Relaxed structures: GaAl2As2Sb

In GaAl2As2Sb, every Ga atom was replaced by B or In. Each began in the structure of GaAl2As2Sb, and the atoms and the lattice relaxed within its symmetry.

GaAl2As2Sb (Pm), relaxed in PBEsol:
{"group": "Pm", "cell": {"a": 7.13, "b": 4.123, "c": 10.068, "beta": 90.17}, "sites": [["Al", "1a", 0.3352, 0, 0.6702], ["Al", "1a", 0.6494, 0, 0.3331], ["Al", "1b", 0.4854, 0.5, 0.0058], ["Al", "1b", 0.8318, 0.5, 0.6485], ["As", "1a", 0.3393, 0, 0.9166], ["As", "1a", 0.6605, 0, 0.5774], ["As", "1b", 0.1721, 0.5, 0.5905], ["As", "1b", 0.4964, 0.5, 0.251], ["Ga", "1a", 0.016, 0, 0.9952], ["Ga", "1b", 0.1812, 0.5, 0.3464], ["Sb", "1a", 0.0023, 0, 0.2548], ["Sb", "1b", 0.8303, 0.5, 0.9105]]}

GaAl2As2Sb (Pm), relaxed in r2SCAN:
{"group": "Pm", "cell": {"a": 7.145, "b": 4.128, "c": 10.089, "beta": 90.16}, "sites": [["Al", "1a", 0.3352, 0, 0.6702], ["Al", "1a", 0.6493, 0, 0.3334], ["Al", "1b", 0.4854, 0.5, 0.0057], ["Al", "1b", 0.8318, 0.5, 0.6487], ["As", "1a", 0.3391, 0, 0.9165], ["As", "1a", 0.6605, 0, 0.5773], ["As", "1b", 0.1721, 0.5, 0.5903], ["As", "1b", 0.4967, 0.5, 0.2509], ["Ga", "1a", 0.016, 0, 0.9953], ["Ga", "1b", 0.1814, 0.5, 0.3462], ["Sb", "1a", 0.0021, 0, 0.2549], ["Sb", "1b", 0.8304, 0.5, 0.9105]]}

BAl2As2Sb (Pm), relaxed in PBEsol:
{"group": "Pm", "cell": {"a": 6.847, "b": 3.889, "c": 9.559, "beta": 90.4}, "sites": [["Al", "1a", 0.3185, 0, 0.3417], ["Al", "1a", 0.6523, 0, 0.6635], ["Al", "1b", 0.4856, 0.5, 0.9965], ["Al", "1b", 0.8459, 0.5, 0.3399], ["As", "1a", 0.3041, 0, 0.0833], ["As", "1a", 0.6612, 0, 0.4084], ["As", "1b", 0.1671, 0.5, 0.4508], ["As", "1b", 0.466, 0.5, 0.7413], ["B", "1a", 0.0264, 0, 0.9906], ["B", "1b", 0.1773, 0.5, 0.6696], ["Sb", "1a", 0.0272, 0, 0.7518], ["Sb", "1b", 0.8685, 0.5, 0.0626]]}

BAl2As2Sb (Pm), relaxed in r2SCAN:
{"group": "Pm", "cell": {"a": 6.864, "b": 3.904, "c": 9.587, "beta": 90.36}, "sites": [["Al", "1a", 0.3204, 0, 0.3416], ["Al", "1a", 0.6516, 0, 0.6638], ["Al", "1b", 0.4843, 0.5, 0.9957], ["Al", "1b", 0.8445, 0.5, 0.3409], ["As", "1a", 0.3059, 0, 0.0833], ["As", "1a", 0.6619, 0, 0.4098], ["As", "1b", 0.1673, 0.5, 0.4484], ["As", "1b", 0.4672, 0.5, 0.7411], ["B", "1a", 0.0264, 0, 0.9913], ["B", "1b", 0.1779, 0.5, 0.6684], ["Sb", "1a", 0.0263, 0, 0.7517], ["Sb", "1b", 0.8663, 0.5, 0.0639]]}

InAl2As2Sb (Pm), relaxed in PBEsol:
{"group": "Pm", "cell": {"a": 7.296, "b": 4.207, "c": 10.297, "beta": 90.36}, "sites": [["Al", "1a", 0.3398, 0, 0.6758], ["Al", "1a", 0.6472, 0, 0.3325], ["Al", "1b", 0.4885, 0.5, 0.0058], ["Al", "1b", 0.8265, 0.5, 0.643], ["As", "1a", 0.3556, 0, 0.9172], ["As", "1a", 0.6569, 0, 0.5727], ["As", "1b", 0.1717, 0.5, 0.6088], ["As", "1b", 0.5104, 0.5, 0.2461], ["In", "1a", 0.015, 0, 0.9895], ["In", "1b", 0.1865, 0.5, 0.3539], ["Sb", "1a", 0.989, 0, 0.2574], ["Sb", "1b", 0.8129, 0.5, 0.8973]]}

InAl2As2Sb (Pm), held on the lattice of GaAl2As2Sb, relaxed in HSE06:
{"group": "Pm", "cell": {"a": 7.153, "b": 4.128, "c": 10.101, "beta": 90.12}, "sites": [["Al", "1a", 0.34, 0, 0.6762], ["Al", "1a", 0.6469, 0, 0.332], ["Al", "1b", 0.4874, 0.5, 0.0059], ["Al", "1b", 0.8258, 0.5, 0.6413], ["As", "1a", 0.3566, 0, 0.9173], ["As", "1a", 0.6564, 0, 0.5722], ["As", "1b", 0.1715, 0.5, 0.611], ["As", "1b", 0.5119, 0.5, 0.2456], ["In", "1a", 0.0145, 0, 0.9892], ["In", "1b", 0.188, 0.5, 0.3556], ["Sb", "1a", 0.9896, 0, 0.2577], ["Sb", "1b", 0.8114, 0.5, 0.896]]}

InAl2As2Sb (Pm), held on the lattice of GaAl2As2Sb, relaxed in PBEsol:
{"group": "Pm", "cell": {"a": 7.13, "b": 4.123, "c": 10.068, "beta": 90.17}, "sites": [["Al", "1a", 0.3408, 0, 0.6759], ["Al", "1a", 0.6469, 0, 0.3313], ["Al", "1b", 0.4859, 0.5, 0.0068], ["Al", "1b", 0.8256, 0.5, 0.6403], ["As", "1a", 0.3578, 0, 0.9171], ["As", "1a", 0.6566, 0, 0.5717], ["As", "1b", 0.1714, 0.5, 0.6128], ["As", "1b", 0.5117, 0.5, 0.2461], ["In", "1a", 0.0149, 0, 0.9881], ["In", "1b", 0.188, 0.5, 0.357], ["Sb", "1a", 0.9904, 0, 0.2572], ["Sb", "1b", 0.8101, 0.5, 0.8958]]}

InAl2As2Sb (Pm), held on the lattice of GaAl2As2Sb, relaxed in r2SCAN:
{"group": "Pm", "cell": {"a": 7.145, "b": 4.128, "c": 10.089, "beta": 90.16}, "sites": [["Al", "1a", 0.34, 0, 0.6762], ["Al", "1a", 0.6464, 0, 0.3317], ["Al", "1b", 0.487, 0.5, 0.0061], ["Al", "1b", 0.8256, 0.5, 0.6411], ["As", "1a", 0.3574, 0, 0.9172], ["As", "1a", 0.6562, 0, 0.5718], ["As", "1b", 0.1715, 0.5, 0.6117], ["As", "1b", 0.5121, 0.5, 0.2454], ["In", "1a", 0.015, 0, 0.989], ["In", "1b", 0.1883, 0.5, 0.356], ["Sb", "1a", 0.9895, 0, 0.2578], ["Sb", "1b", 0.8111, 0.5, 0.8959]]}
